Relaxed structures: NbB2

In NbB2, every Nb atom was replaced by Ti, V, Mo or Ta. Each began in the structure of NbB2, and the atoms and the lattice relaxed within its symmetry.

VB2 (P6/mmm), held on the lattice of NbB2, relaxed in PBEsol (Quantum ESPRESSO):
{"group": "P6/mmm", "cell": {"a": 3.094, "c": 3.29}, "sites": [["B", "2d", "1/3", "2/3", 0.5], ["V", "1a", 0, 0, 0]]}

VB2 (P6/mmm), held on the lattice of NbB2, relaxed in PBE (CP2K):
{"group": "P6/mmm", "cell": {"a": 3.11, "c": 3.342}, "sites": [["B", "2d", "1/3", "2/3", 0.5], ["V", "1a", 0, 0, 0]]}
